Computed properties of TiCu3Al4 (P4/mmm)

TiCu3Al4 was modelled from TiCu3Zn4 (P4/mmm) by replacing Zn by Al.

Method
Structure relaxed by r2SCAN in our DFT code. Relaxed separately: the hybrid HSE06 (our DFT code), PBEsol (our DFT code) and the machine-learned potential SevenNet-l3i5.

Computing times, on virtual CPUs of a shared AMD EPYC server
Method | k-points | One run
r2SCAN (our DFT code) | 9×9×6 | 42 s on 1 CPU
r2SCAN (GPAW) | 9×9×6 | not given
PBEsol (our DFT code) | 9×9×6 | 30 s on 1 CPU
r2SCAN (our DFT code, second run) | 9×9×6 | 28 s on 1 CPU
MS-PBEl (VASP) | 9×9×6 | not given
HSE06 (our DFT code) | 7×7×5 | 32 s on 4 CPUs
SevenNet-l3i5 | n/a | under 1 s on 1 CPU
One run is the wall time to compute the 8-atom cell from scratch, at fixed geometry with those k-points, plus any analysis of its bands, orbitals and charges, which differs between methods.

HSE06 tends to make a metal's bands too wide and its moments too large, so a GGA is often nearer to measurement. The density of states is a broadened average over interpolated bands, and can be 20% or more from the value at the Fermi level itself.

Structure
data_TiCu3Al4
_symmetry_space_group_name_H-M 'P4/mmm'
_symmetry_Int_Tables_number 123
_cell_length_a 4.087
_cell_length_b 4.087
_cell_length_c 6.604
_cell_angle_alpha 90
_cell_angle_beta 90
_cell_angle_gamma 90
loop_
_atom_site_label
_atom_site_fract_x
_atom_site_fract_y
_atom_site_fract_z
Ti1 0 0 0
Cu1 0 0 0.5
Cu2 0.5 0.5 0
Cu3 0.5 0.5 0.5
Al1 0 0.5 0.2656

Stability
At 0 K, PBEsol finds an imaginary vibration in a supercell of 576 atoms, which may only come from too few k-points, though HSE06 finds no imaginary vibration at the zone centre.

Properties
Property | r2SCAN | HSE06 | PBEsol | SevenNet-l3i5
Formation energy (eV/atom) | −0.244 | −0.238 | −0.235 | −0.263
Volume per atom (Å³) | 13.79 | 14.04 | 13.70 | 14.25
Bulk modulus (GPa) | n/a | n/a | 124 | 112
Density of states at E_F (states/eV per atom) | 0.44 | 0.33 | 0.47 | n/a
Shear modulus (GPa) | n/a | n/a | 43 | 33
Debye temperature from elasticity (K) | n/a | n/a | 399 | 355
Highest phonon at Γ (cm⁻¹) | n/a | 337 | 347 | 314

It has no band gap in r2SCAN. It has none in HSE06 either.